Relaxed structures: Hf4N

A uniaxial stress strained Hf4N along [001]. Positive strain is tensile. The atoms and the rest of the lattice relaxed, so that the only stress is the imposed one.

Hf4N (Pm-3m), relaxed in PBEsol+SOC (our DFT code):
{"group": "Pm-3m", "cell": {"a": 4.452}, "sites": [["Hf", "1a", 0, 0, 0], ["Hf", "3c", 0, 0.5, 0.5], ["N", "1b", 0.5, 0.5, 0.5]]}

Hf4N (Pm-3m), relaxed in SCAN+rVV10 (VASP):
{"group": "Pm-3m", "cell": {"a": 4.446}, "sites": [["Hf", "1a", 0, 0, 0], ["Hf", "3c", 0, 0.5, 0.5], ["N", "1b", 0.5, 0.5, 0.5]]}

Hf4N (Pm-3m), relaxed in revTPSS (VASP):
{"group": "Pm-3m", "cell": {"a": 4.464}, "sites": [["Hf", "1a", 0, 0, 0], ["Hf", "3c", 0, 0.5, 0.5], ["N", "1b", 0.5, 0.5, 0.5]]}

Hf4N (Pm-3m), relaxed in HSE06 (our DFT code):
{"group": "Pm-3m", "cell": {"a": 4.507}, "sites": [["Hf", "1a", 0, 0, 0], ["Hf", "3c", 0, 0.5, 0.5], ["N", "1b", 0.5, 0.5, 0.5]]}

Hf4N (Pm-3m), relaxed in HSE03 (our DFT code):
{"group": "Pm-3m", "cell": {"a": 4.507}, "sites": [["Hf", "1a", 0, 0, 0], ["Hf", "3c", 0, 0.5, 0.5], ["N", "1b", 0.5, 0.5, 0.5]]}

Hf4N (Pm-3m), -0.75% uniaxial strain along [001], relaxed in r2SCAN (our DFT code):
{"group": "P4/mmm", "cell": {"a": 4.509, "c": 4.465}, "sites": [["Hf", "1a", 0, 0, 0], ["Hf", "1c", 0.5, 0.5, 0], ["Hf", "2e", 0, 0.5, 0.5], ["N", "1d", 0.5, 0.5, 0.5]]}

Hf4N (Pm-3m), -0.75% uniaxial strain along [001], relaxed in PBEsol (VASP):
{"group": "P4/mmm", "cell": {"a": 4.459, "c": 4.415}, "sites": [["Hf", "1a", 0, 0, 0], ["Hf", "1c", 0.5, 0.5, 0], ["Hf", "2e", 0, 0.5, 0.5], ["N", "1d", 0.5, 0.5, 0.5]]}

Hf4N (Pm-3m), -0.75% uniaxial strain along [001], relaxed in SCAN+rVV10 (VASP):
{"group": "P4/mmm", "cell": {"a": 4.456, "c": 4.413}, "sites": [["Hf", "1a", 0, 0, 0], ["Hf", "1c", 0.5, 0.5, 0], ["Hf", "2e", 0, 0.5, 0.5], ["N", "1d", 0.5, 0.5, 0.5]]}

Hf4N (Pm-3m), -0.75% uniaxial strain along [001], relaxed in revTPSS (VASP):
{"group": "P4/mmm", "cell": {"a": 4.474, "c": 4.431}, "sites": [["Hf", "1a", 0, 0, 0], ["Hf", "1c", 0.5, 0.5, 0], ["Hf", "2e", 0, 0.5, 0.5], ["N", "1d", 0.5, 0.5, 0.5]]}

Hf4N (Pm-3m), -0.75% uniaxial strain along [001], relaxed in HSE06 (our DFT code):
{"group": "P4/mmm", "cell": {"a": 4.518, "c": 4.474}, "sites": [["Hf", "1a", 0, 0, 0], ["Hf", "1c", 0.5, 0.5, 0], ["Hf", "2e", 0, 0.5, 0.5], ["N", "1d", 0.5, 0.5, 0.5]]}

Hf4N (Pm-3m), -0.75% uniaxial strain along [001], relaxed in HSE03 (our DFT code):
{"group": "P4/mmm", "cell": {"a": 4.518, "c": 4.474}, "sites": [["Hf", "1a", 0, 0, 0], ["Hf", "1c", 0.5, 0.5, 0], ["Hf", "2e", 0, 0.5, 0.5], ["N", "1d", 0.5, 0.5, 0.5]]}

Hf4N (Pm-3m), -1.5% uniaxial strain along [001], relaxed in r2SCAN (our DFT code):
{"group": "P4/mmm", "cell": {"a": 4.52, "c": 4.431}, "sites": [["Hf", "1a", 0, 0, 0], ["Hf", "1c", 0.5, 0.5, 0], ["Hf", "2e", 0, 0.5, 0.5], ["N", "1d", 0.5, 0.5, 0.5]]}

Hf4N (Pm-3m), -1.5% uniaxial strain along [001], relaxed in PBEsol (VASP):
{"group": "P4/mmm", "cell": {"a": 4.469, "c": 4.382}, "sites": [["Hf", "1a", 0, 0, 0], ["Hf", "1c", 0.5, 0.5, 0], ["Hf", "2e", 0, 0.5, 0.5], ["N", "1d", 0.5, 0.5, 0.5]]}

Hf4N (Pm-3m), -1.5% uniaxial strain along [001], relaxed in SCAN+rVV10 (VASP):
{"group": "P4/mmm", "cell": {"a": 4.466, "c": 4.379}, "sites": [["Hf", "1a", 0, 0, 0], ["Hf", "1c", 0.5, 0.5, 0], ["Hf", "2e", 0, 0.5, 0.5], ["N", "1d", 0.5, 0.5, 0.5]]}

Hf4N (Pm-3m), -1.5% uniaxial strain along [001], relaxed in revTPSS (VASP):
{"group": "P4/mmm", "cell": {"a": 4.484, "c": 4.397}, "sites": [["Hf", "1a", 0, 0, 0], ["Hf", "1c", 0.5, 0.5, 0], ["Hf", "2e", 0, 0.5, 0.5], ["N", "1d", 0.5, 0.5, 0.5]]}

Hf4N (Pm-3m), -1.5% uniaxial strain along [001], relaxed in HSE06 (our DFT code):
{"group": "P4/mmm", "cell": {"a": 4.529, "c": 4.44}, "sites": [["Hf", "1a", 0, 0, 0], ["Hf", "1c", 0.5, 0.5, 0], ["Hf", "2e", 0, 0.5, 0.5], ["N", "1d", 0.5, 0.5, 0.5]]}

Hf4N (Pm-3m), -1.5% uniaxial strain along [001], relaxed in HSE03 (our DFT code):
{"group": "P4/mmm", "cell": {"a": 4.529, "c": 4.44}, "sites": [["Hf", "1a", 0, 0, 0], ["Hf", "1c", 0.5, 0.5, 0], ["Hf", "2e", 0, 0.5, 0.5], ["N", "1d", 0.5, 0.5, 0.5]]}

Hf4N (Pm-3m), -2.25% uniaxial strain along [001], relaxed in r2SCAN (our DFT code):
{"group": "P4/mmm", "cell": {"a": 4.531, "c": 4.397}, "sites": [["Hf", "1a", 0, 0, 0], ["Hf", "1c", 0.5, 0.5, 0], ["Hf", "2e", 0, 0.5, 0.5], ["N", "1d", 0.5, 0.5, 0.5]]}

Hf4N (Pm-3m), -2.25% uniaxial strain along [001], relaxed in PBEsol (VASP):
{"group": "P4/mmm", "cell": {"a": 4.48, "c": 4.349}, "sites": [["Hf", "1a", 0, 0, 0], ["Hf", "1c", 0.5, 0.5, 0], ["Hf", "2e", 0, 0.5, 0.5], ["N", "1d", 0.5, 0.5, 0.5]]}

Hf4N (Pm-3m), -2.25% uniaxial strain along [001], relaxed in PBEsol+SOC (our DFT code):
{"group": "P4/mmm", "cell": {"a": 4.484, "c": 4.352}, "sites": [["Hf", "1a", 0, 0, 0], ["Hf", "1c", 0.5, 0.5, 0], ["Hf", "2e", 0, 0.5, 0.5], ["N", "1d", 0.5, 0.5, 0.5]]}

Hf4N (Pm-3m), -2.25% uniaxial strain along [001], relaxed in SCAN+rVV10 (VASP):
{"group": "P4/mmm", "cell": {"a": 4.477, "c": 4.346}, "sites": [["Hf", "1a", 0, 0, 0], ["Hf", "1c", 0.5, 0.5, 0], ["Hf", "2e", 0, 0.5, 0.5], ["N", "1d", 0.5, 0.5, 0.5]]}

Hf4N (Pm-3m), -2.25% uniaxial strain along [001], relaxed in revTPSS (VASP):
{"group": "P4/mmm", "cell": {"a": 4.495, "c": 4.364}, "sites": [["Hf", "1a", 0, 0, 0], ["Hf", "1c", 0.5, 0.5, 0], ["Hf", "2e", 0, 0.5, 0.5], ["N", "1d", 0.5, 0.5, 0.5]]}

Hf4N (Pm-3m), -2.25% uniaxial strain along [001], relaxed in HSE06 (our DFT code):
{"group": "P4/mmm", "cell": {"a": 4.54, "c": 4.406}, "sites": [["Hf", "1a", 0, 0, 0], ["Hf", "1c", 0.5, 0.5, 0], ["Hf", "2e", 0, 0.5, 0.5], ["N", "1d", 0.5, 0.5, 0.5]]}

Hf4N (Pm-3m), -2.25% uniaxial strain along [001], relaxed in HSE03 (our DFT code):
{"group": "P4/mmm", "cell": {"a": 4.54, "c": 4.406}, "sites": [["Hf", "1a", 0, 0, 0], ["Hf", "1c", 0.5, 0.5, 0], ["Hf", "2e", 0, 0.5, 0.5], ["N", "1d", 0.5, 0.5, 0.5]]}

Hf4N (Pm-3m), -2.25% uniaxial strain along [001], other dimensions held, relaxed in r2SCAN (our DFT code):
{"group": "P4/mmm", "cell": {"a": 4.499, "c": 4.397}, "sites": [["Hf", "1a", 0, 0, 0], ["Hf", "1c", 0.5, 0.5, 0], ["Hf", "2e", 0, 0.5, 0.5], ["N", "1d", 0.5, 0.5, 0.5]]}

Hf4N (Pm-3m), -2.25% uniaxial strain along [001], other dimensions held, relaxed in PBEsol (VASP):
{"group": "P4/mmm", "cell": {"a": 4.449, "c": 4.349}, "sites": [["Hf", "1a", 0, 0, 0], ["Hf", "1c", 0.5, 0.5, 0], ["Hf", "2e", 0, 0.5, 0.5], ["N", "1d", 0.5, 0.5, 0.5]]}

Hf4N (Pm-3m), -2.25% uniaxial strain along [001], other dimensions held, relaxed in SCAN+rVV10 (VASP):
{"group": "P4/mmm", "cell": {"a": 4.446, "c": 4.346}, "sites": [["Hf", "1a", 0, 0, 0], ["Hf", "1c", 0.5, 0.5, 0], ["Hf", "2e", 0, 0.5, 0.5], ["N", "1d", 0.5, 0.5, 0.5]]}

Hf4N (Pm-3m), -2.25% uniaxial strain along [001], other dimensions held, relaxed in revTPSS (VASP):
{"group": "P4/mmm", "cell": {"a": 4.464, "c": 4.364}, "sites": [["Hf", "1a", 0, 0, 0], ["Hf", "1c", 0.5, 0.5, 0], ["Hf", "2e", 0, 0.5, 0.5], ["N", "1d", 0.5, 0.5, 0.5]]}

Hf4N (Pm-3m), -2.25% uniaxial strain along [001], other dimensions held, relaxed in HSE06 (our DFT code):
{"group": "P4/mmm", "cell": {"a": 4.507, "c": 4.406}, "sites": [["Hf", "1a", 0, 0, 0], ["Hf", "1c", 0.5, 0.5, 0], ["Hf", "2e", 0, 0.5, 0.5], ["N", "1d", 0.5, 0.5, 0.5]]}

Hf4N (Pm-3m), -2.25% uniaxial strain along [001], other dimensions held, relaxed in HSE03 (our DFT code):
{"group": "P4/mmm", "cell": {"a": 4.507, "c": 4.406}, "sites": [["Hf", "1a", 0, 0, 0], ["Hf", "1c", 0.5, 0.5, 0], ["Hf", "2e", 0, 0.5, 0.5], ["N", "1d", 0.5, 0.5, 0.5]]}
